Zr4Al2CO (P-3m1)

Zr4Al2CO was modelled from Ti4Al2CN (P-3m1; itself made from Ti2AlN by substitution) by replacing N by O, then replacing Ti by Zr.

The geometry is from PBEsol (Quantum ESPRESSO, 80 Ry cutoff) under symmetry constraints. Values from the machine-learned potential MACE-MPA-0 and PBE (VASP) follow a separate relaxation.

Computing times, on virtual CPUs of a shared server
Method | k-points | One run
PBEsol (Quantum ESPRESSO) | 15×15×3 | 3.6 min on 8 CPUs
PBE (VASP) | 15×15×3 | not given
SCAN (VASP) | 15×15×3 | not given
MACE-MPA-0 | n/a | under 1 s on 1 CPU
One run is the wall time to compute the 8-atom cell from scratch, at fixed geometry with those k-points, plus any analysis of its bands, orbitals and charges, which differs between methods.

The density of states is a broadened average over interpolated bands, and can be 20% or more from the value at the Fermi level itself. The formation energy's elemental references include diamond-cubic C.

The crystal is trigonal (P-3m1). Its primitive cell in fractional coordinates:
a, b, c = 3.245, 3.245, 14.376 Å; α, β, γ = 90°, 90°, 120°
C 0 0 0
O 0 0 0.5
Al 0.3333 0.6667 0.7471
Al 0.6667 0.3333 0.2529
Zr 0.3333 0.6667 0.0886
Zr 0.6667 0.3333 0.59
Zr 0.6667 0.3333 0.9114
Zr 0.3333 0.6667 0.41

Property | PBEsol | MACE-MPA-0 | PBE
Formation energy (eV/atom) | −1.102 | n/a | n/a
Volume per atom (Å³) | 16.39 | 16.79 | 16.85
Bulk modulus (GPa) | n/a | 127 | n/a
Density of states at E_F (states/eV per atom) | 0.44 | n/a | 0.47

It has no band gap in PBEsol, and the states at the Fermi level are mainly Zr d.

At 0 K, MACE-MPA-0 finds no imaginary vibration in a supercell of 32 atoms.